Orthorhombic FeAu3 from first principles

FeAu3 was built from TaNi3 (Pmmn) by replacing Ni by Au, then replacing Ta by Fe.

We optimised the atoms and lattice with plane-wave PBEsol in our DFT code, keeping the symmetry. For comparison we relaxed it with the hybrid HSE06 (our DFT code) and the machine-learned potential PET-OMat-S.

Computing times, on virtual CPUs of a shared AMD EPYC server
Method | k-points | One run
PBEsol (our DFT code) | 8×6×8 | 1.8 min on 1 CPU
r2SCAN-L (VASP) | 8×6×8 | not given
r2SCAN (our DFT code) | 8×6×8 | 69 s on 2 CPUs
HSE06 (our DFT code) | 7×5×7 | 84 s on 12 CPUs
PET-OMat-S | n/a | under 1 s on 1 CPU
PBEsol+DMFT (w2dynamics) | 8×8×6 | not given
One run is the wall time to compute the 8-atom cell from scratch, at fixed geometry with those k-points, plus any analysis of its bands, orbitals and charges, which differs between methods. DMFT's k-points and times are for primitive cells, which can have fewer atoms, and one run covers its bands and all the iterations of its loop.

HSE06 tends to make a metal's bands too wide and its moments too large, so a GGA is often nearer to measurement. The density of states is a broadened average over interpolated bands, and can be 20% or more from the value at the Fermi level itself. Bulk FeAu3 was computed with parallel spins. At its relaxed geometry under PBEsol, the lower of two antiparallel starts ends about 50 meV per magnetic atom higher, and no other order was tried.

The crystal is orthorhombic (Pmmn). Its primitive cell in extended XYZ format, in Å:
8
Lattice="4.6437 0 0 0 5.6881 0 0 0 4.8088" pbc="T T T"
Au 2.322 0 0.741
Au 0 2.844 4.068
Au 2.322 1.434 3.207
Au 0 1.41 1.602
Au 2.322 4.254 3.207
Au 0 4.278 1.602
Fe 2.322 2.844 0.795
Fe 0 0 4.014

Property | Method and value
Formation energy (eV/atom) | PBEsol gives 0.126, HSE06 gives −0.069, PET-OMat-S gives 0.098
Spin moment per atom (μB) | PBEsol gives 0.81, HSE06 gives 0.90
Volume per atom (Å³) | PBEsol gives 15.88, HSE06 gives 16.80, PET-OMat-S gives 16.69
Bulk modulus (GPa) | PBEsol gives 173, PET-OMat-S gives 137
Density of states at E_F (states/eV per atom) | PBEsol gives 0.81, HSE06 gives 0.27
Shear modulus (GPa) | PBEsol gives 39, PET-OMat-S gives 28

It has no band gap in PBEsol, and the states at the Fermi level are mainly Fe d. It has none in HSE06 either. Dynamical mean-field theory (PBEsol+DMFT in w2dynamics; U = 6.6 eV and J = 0.82 eV on Fe d) describes the paramagnet at 600 K. Such results depend on U and J. The paramagnet is a bad metal, in which d electrons of Fe scatter too strongly to form quasiparticles, so it has no mass enhancement. It has unscreened d moments of up to 2.8 μB.

At 0 K, PBEsol finds no imaginary vibration at the zone centre. In PBEsol it is unstable against its elements.